Relaxed structures: Mg2CdSe3

In Mg2CdSe3, one Se atom in 18 (site 2 of 3) was replaced by P, As or I. All runs used one cell of 36 atoms, in which the atoms and the lattice relaxed.

Mg2CdSe3 (Cc), relaxed in r2SCAN:
{"group": "Cc", "cell": {"a": 7.355, "b": 12.741, "c": 7.36, "beta": 109.5}, "sites": [["Cd", "4a", 0.0021, 0.415, 0.0008], ["Mg", "4a", 0.0002, 0.0829, 0], ["Mg", "4a", 0.0021, 0.2487, 0.4999], ["Se", "4a", 0.371, 0.0875, 0.1182], ["Se", "4a", 0.3734, 0.2551, 0.6287], ["Se", "4a", 0.3853, 0.4168, 0.129]]}

P substituting for Se (site 2 of 3) in Mg2CdSe3 (Cc), 1 in 18, spin-polarized, relaxed in r2SCAN:
36
Lattice="-1.2725 -6.4293 -6.9471 -1.2946 6.3879 -6.9058 9.6946 -0.04 -6.8042" pbc="T T T"
Mg 5.936 -1.14 -17.234
Se 4.809 1.012 -16.365
Mg 4.74 -3.246 -13.811
Cd 1.142 -1.095 -13.781
Mg 4.786 1.037 -13.792
Se 7.239 1.128 -12.996
Se 7.148 -3.318 -12.928
Se 3.644 -1.097 -12.904
Se -0.145 1.069 -12.945
Se 3.518 3.088 -12.888
Se 7.289 5.266 -12.864
Mg -0.034 -3.263 -10.361
Mg 7.267 -3.244 -10.382
Cd 3.592 -5.376 -10.334
Mg 3.565 -1.1 -10.329
Cd 7.211 1.076 -10.326
Mg 3.512 3.125 -10.31
Cd -0.21 1.072 -10.245
Se -1.339 -1.215 -9.57
Se 6.01 -1.153 -9.525
P -1.375 3.184 -9.518
Se 2.289 5.245 -9.488
Se 2.36 -3.192 -9.433
Se 2.364 0.992 -9.438
Se 5.931 3.228 -9.434
Mg -1.11 3.256 -6.953
Mg -1.265 -5.35 -6.926
Mg 2.391 -3.228 -6.854
Cd -1.268 -1.096 -6.925
Cd 6.085 -1.135 -6.869
Mg 2.392 0.984 -6.867
Se 4.824 1.057 -6.041
Se 1.238 3.105 -5.976
Se 1.204 -1.123 -5.936
Mg 1.122 -1.029 -3.344
Se -0.006 1.1 -2.547

P substituting for Se (site 2 of 3) in Mg2CdSe3 (Cc), 1 in 18, spin-polarized, relaxed in PBEsol:
36
Lattice="-1.1957 -6.3231 -6.9526 -1.2241 6.3298 -6.9537 9.7129 -0.0213 -6.9369" pbc="T T T"
Mg 6.087 -1.049 -17.363
Se 4.937 1.076 -16.481
Mg 4.878 -3.166 -13.903
Cd 1.236 -1.085 -13.901
Mg 4.878 1.052 -13.905
Se 0.004 1.075 -13.05
Se 7.286 -3.233 -13.027
Se 3.713 -1.059 -13.011
Se 7.288 1.076 -13.038
Se 3.629 3.101 -12.999
Se 7.335 5.257 -12.972
Mg 7.387 -3.158 -10.462
Cd 3.675 -5.28 -10.426
Mg 0.045 -3.174 -10.424
Mg 3.646 -1.062 -10.442
Cd 7.284 1.071 -10.409
Cd -0.063 1.198 -10.405
Mg 3.635 3.137 -10.43
Se -1.196 -1.075 -9.602
Se 6.075 -1.112 -9.579
Se 2.372 5.213 -9.586
Se 2.445 -3.134 -9.521
Se 2.458 1.037 -9.541
P -1.225 3.198 -9.459
Se 6.036 3.213 -9.519
Mg -1.186 -5.288 -6.958
Cd -1.198 -1.057 -6.973
Mg 2.427 1.038 -6.968
Mg -1.182 3.188 -6.965
Mg 2.452 -3.175 -6.949
Cd 6.103 -1.093 -6.944
Se 1.274 -1.07 -6.069
Se 4.848 1.067 -6.105
Se 1.219 3.096 -6.031
Mg 1.148 -1.09 -3.504
Se 0.045 1.05 -2.578

As substituting for Se (site 2 of 3) in Mg2CdSe3 (Cc), 1 in 18, spin-polarized, relaxed in r2SCAN:
36
Lattice="-1.2695 -6.4395 -6.9625 -1.2968 6.391 -6.9138 9.7224 -0.0479 -6.8214" pbc="T T T"
Mg 5.959 -1.145 -17.254
Se 4.815 0.999 -16.387
Mg 4.755 -3.26 -13.849
Cd 1.159 -1.113 -13.818
Mg 4.804 1.029 -13.813
Se 7.166 -3.33 -12.973
Se -0.131 1.051 -12.991
Se 7.261 1.116 -13.011
Se 3.661 -1.11 -12.933
Se 3.533 3.082 -12.914
Se 7.302 5.277 -12.867
Cd 3.605 -5.388 -10.361
Mg -0.024 -3.272 -10.371
Mg 7.226 -3.252 -10.428
Mg 3.578 -1.11 -10.355
Cd -0.168 1.024 -10.293
Cd 7.232 1.065 -10.341
Mg 3.532 3.118 -10.337
Se -1.339 -1.234 -9.581
Se 2.374 -3.204 -9.454
Se 6.015 -1.154 -9.537
Se 2.393 0.982 -9.46
As -1.391 3.174 -9.525
Se 5.95 3.223 -9.456
Se 2.311 5.24 -9.511
Mg -1.261 -5.357 -6.937
Mg 2.405 -3.239 -6.873
Cd -1.267 -1.095 -6.936
Cd 6.103 -1.14 -6.879
Mg 2.402 0.982 -6.888
Mg -1.11 3.269 -6.897
Se 4.836 1.054 -6.055
Se 1.213 -1.128 -5.96
Se 1.257 3.102 -5.973
Mg 1.16 -0.988 -3.371
Se -0.008 1.105 -2.546

As substituting for Se (site 2 of 3) in Mg2CdSe3 (Cc), 1 in 18, spin-polarized, relaxed in PBEsol:
36
Lattice="-1.1996 -6.3318 -6.9645 -1.2261 6.3468 -6.9737 9.7234 -0.0155 -6.9505" pbc="T T T"
Mg 6.083 -1.037 -17.386
Se 4.933 1.088 -16.51
Mg 4.871 -3.164 -13.939
Cd 1.236 -1.08 -13.94
Mg 4.878 1.063 -13.932
Se 7.284 -3.234 -13.076
Se 0.004 1.084 -13.102
Se 3.714 -1.052 -13.041
Se 7.285 1.073 -13.046
Se 3.631 3.116 -13.031
Se 7.334 5.287 -12.984
Mg 7.335 -3.163 -10.516
Mg 3.65 -1.057 -10.467
Cd -0.041 1.153 -10.459
Mg 3.639 3.151 -10.461
Cd 3.677 -5.285 -10.448
Mg 0.05 -3.171 -10.432
Cd 7.285 1.073 -10.418
Se -1.208 -1.082 -9.619
Se 6.074 -1.109 -9.588
Se 2.471 1.047 -9.57
Se 2.383 5.231 -9.617
Se 2.454 -3.133 -9.541
As -1.228 3.229 -9.456
Se 6.038 3.224 -9.544
Mg -1.19 -5.302 -6.973
Mg 2.458 -3.175 -6.969
Cd -1.203 -1.055 -6.988
Cd 6.107 -1.093 -6.951
Mg 2.436 1.053 -6.996
Mg -1.182 3.191 -6.89
Se 1.279 -1.058 -6.111
Se 4.855 1.074 -6.12
Se 1.24 3.108 -6.029
Mg 1.181 -1.033 -3.55
Se 0.042 1.064 -2.583

I substituting for Se (site 2 of 3) in Mg2CdSe3 (Cc), 1 in 18, relaxed in r2SCAN:
36
Lattice="-1.2211 -6.4105 -7.0049 -1.2055 6.4257 -7.0215 9.9247 0.0211 -7.0292" pbc="T T T"
Mg 6.221 -1.028 -17.531
Se 5.047 1.079 -16.601
Mg 4.977 -3.157 -14.051
Mg 8.689 -5.327 -14.045
Cd 1.312 -1.062 -14.035
Cd 8.702 -1.073 -14.023
Mg 4.981 1.095 -14.012
Mg 8.73 3.261 -13.728
Se 0.028 1.177 -13.315
Se 7.412 -3.266 -13.15
Se 7.436 1.138 -13.196
Se 3.824 -1.035 -13.117
Se 3.729 3.169 -13.132
Se 7.518 5.414 -13.115
Cd 0.315 0.651 -10.742
Mg 7.196 -3.227 -10.616
Mg 3.79 3.223 -10.551
Cd 3.739 -5.286 -10.517
Mg 0.055 -3.219 -10.48
Mg 3.773 -1.028 -10.527
Cd 7.445 1.123 -10.527
Se -1.266 -1.168 -9.664
Se 6.207 -1.088 -9.677
Se 2.535 5.315 -9.703
Se 2.49 -3.087 -9.626
Se 2.653 1.11 -9.597
I -1.191 3.243 -9.626
Se 6.198 3.31 -9.631
Mg 2.53 -3.146 -7.043
Cd 6.188 -1.069 -6.999
Mg 2.521 1.092 -7.017
Se 4.96 1.156 -6.182
Se 1.324 -1.033 -6.142
Se 1.274 3.162 -6.077
Mg 1.392 -0.833 -3.605
Se 0.054 1.083 -2.6

I substituting for Se (site 2 of 3) in Mg2CdSe3 (Cc), 1 in 18, relaxed in PBEsol:
36
Lattice="-1.2049 -6.3803 -6.9781 -1.1947 6.3923 -6.9909 9.8942 0.0149 -7.0142" pbc="T T T"
Mg 6.219 -1.031 -17.477
Se 5.035 1.066 -16.547
Mg 8.677 -5.309 -14
Mg 4.98 -3.157 -14.005
Cd 1.325 -1.063 -13.985
Cd 8.692 -1.074 -13.988
Mg 4.975 1.079 -13.963
Mg 8.711 3.234 -13.678
Se 0.054 1.143 -13.241
Se 7.429 1.103 -13.152
Se 7.415 -3.239 -13.117
Se 3.813 -1.045 -13.076
Se 3.742 3.16 -13.089
Se 7.484 5.38 -13.082
Cd 0.294 0.697 -10.674
Mg 7.175 -3.206 -10.585
Cd 3.741 -5.273 -10.485
Mg 3.766 -1.03 -10.492
Cd 7.432 1.109 -10.507
Mg 3.79 3.204 -10.515
Mg 0.075 -3.198 -10.443
Se 2.543 5.293 -9.654
Se 2.506 -3.098 -9.594
Se -1.238 -1.142 -9.623
Se 6.197 -1.065 -9.638
Se 2.632 1.099 -9.57
I -1.174 3.221 -9.584
Se 6.198 3.27 -9.607
Mg 2.534 -3.145 -7.017
Cd 6.17 -1.067 -6.985
Mg 2.518 1.075 -6.99
Se 4.954 1.128 -6.152
Se 1.314 -1.043 -6.125
Se 1.289 3.155 -6.061
Mg 1.391 -0.821 -3.591
Se 0.041 1.087 -2.593
